Relaxed structures: Sr2Pt3AuAs4

One point defect at a time was put into Sr2Pt3AuAs4: Sr-on-Pt antisite (4-fold site); Sr-on-Au antisite. The perfect cell has 40 atoms. Its lattice was held, and the atoms relaxed.

Sr2Pt3AuAs4 (P-4m2), relaxed in r2SCAN:
{"group": "P-4m2", "cell": {"a": 4.481, "c": 10.169}, "sites": [["As", "1c", 0.5, 0.5, 0.5], ["As", "1d", 0, 0, 0.5], ["As", "2g", 0, 0.5, 0.8602], ["Au", "1b", 0.5, 0.5, 0], ["Pt", "1a", 0, 0, 0], ["Pt", "2g", 0, 0.5, 0.6157], ["Sr", "2g", 0, 0.5, 0.2507]]}

Sr2Pt3AuAs4 (P-4m2), relaxed in PBEsol:
{"group": "P-4m2", "cell": {"a": 4.436, "c": 10.14}, "sites": [["As", "1c", 0.5, 0.5, 0.5], ["As", "1d", 0, 0, 0.5], ["As", "2g", 0, 0.5, 0.8611], ["Au", "1b", 0.5, 0.5, 0], ["Pt", "1a", 0, 0, 0], ["Pt", "2g", 0, 0.5, 0.6181], ["Sr", "2g", 0, 0.5, 0.2507]]}

A neutral Sr-on-Pt antisite (4-fold site) in Sr2Pt3AuAs4 (P-4m2), 40-atom cell, relaxed in r2SCAN:
{"group": "I-4m2", "cell": {"a": 8.963, "c": 20.338}, "sites": [["As", "2c", 0, 0.5, 0.25], ["As", "2d", 0, 0.5, 0.75], ["As", "4e", 0, 0, 0.2499], ["As", "8h", 0.2492, 0.2508, 0.25], ["As", "8i", 0, 0.2499, 0.4303], ["As", "8i", 0, 0.2789, 0.9254], ["Au", "8g", 0.2481, 0.2481, 0], ["Pt", "2b", 0, 0, 0.5], ["Pt", "4f", 0, 0.5, 0.0046], ["Pt", "8i", 0, 0.249, 0.3082], ["Pt", "8i", 0, 0.2525, 0.8053], ["Sr", "2a", 0, 0, 0], ["Sr", "8i", 0, 0.2435, 0.6263], ["Sr", "8i", 0, 0.2626, 0.1322]]}

A neutral Sr-on-Pt antisite (4-fold site) in Sr2Pt3AuAs4 (P-4m2), 40-atom cell, relaxed in PBEsol:
{"group": "I-4m2", "cell": {"a": 8.873, "c": 20.281}, "sites": [["As", "2c", 0, 0.5, 0.25], ["As", "2d", 0, 0.5, 0.75], ["As", "4e", 0, 0, 0.2498], ["As", "8h", 0.2492, 0.2509, 0.25], ["As", "8i", 0, 0.2495, 0.4305], ["As", "8i", 0, 0.279, 0.9261], ["Au", "8g", 0.2493, 0.2493, 0], ["Pt", "2b", 0, 0, 0.5], ["Pt", "4f", 0, 0.5, 0.005], ["Pt", "8i", 0, 0.249, 0.3091], ["Pt", "8i", 0, 0.2526, 0.8066], ["Sr", "2a", 0, 0, 0], ["Sr", "8i", 0, 0.2439, 0.6265], ["Sr", "8i", 0, 0.2617, 0.132]]}

A neutral Sr-on-Au antisite in Sr2Pt3AuAs4 (P-4m2), 40-atom cell, relaxed in r2SCAN:
{"group": "I-4m2", "cell": {"a": 8.963, "c": 20.338}, "sites": [["As", "2c", 0, 0.5, 0.25], ["As", "2d", 0, 0.5, 0.75], ["As", "4e", 0, 0, 0.2511], ["As", "8h", 0.2489, 0.2511, 0.75], ["As", "8i", 0, 0.2494, 0.5697], ["As", "8i", 0, 0.2711, 0.0742], ["Au", "2b", 0, 0, 0.5], ["Au", "4f", 0, 0.5, 0.5047], ["Pt", "8g", 0.2499, 0.2499, 0], ["Pt", "8i", 0, 0.2497, 0.6916], ["Pt", "8i", 0, 0.252, 0.1949], ["Sr", "2a", 0, 0, 0], ["Sr", "8i", 0, 0.2479, 0.3746], ["Sr", "8i", 0, 0.2588, 0.8693]]}

A neutral Sr-on-Au antisite in Sr2Pt3AuAs4 (P-4m2), 40-atom cell, relaxed in PBEsol:
{"group": "I-4m2", "cell": {"a": 8.873, "c": 20.281}, "sites": [["As", "2c", 0, 0.5, 0.25], ["As", "2d", 0, 0.5, 0.75], ["As", "4e", 0, 0, 0.2508], ["As", "8h", 0.2489, 0.2511, 0.75], ["As", "8i", 0, 0.2491, 0.5695], ["As", "8i", 0, 0.2713, 0.0734], ["Au", "2b", 0, 0, 0.5], ["Au", "4f", 0, 0.5, 0.5047], ["Pt", "8g", 0.2491, 0.2491, 0.5], ["Pt", "8i", 0, 0.2497, 0.6907], ["Pt", "8i", 0, 0.2519, 0.1936], ["Sr", "2a", 0, 0, 0], ["Sr", "8i", 0, 0.248, 0.3745], ["Sr", "8i", 0, 0.2582, 0.8695]]}
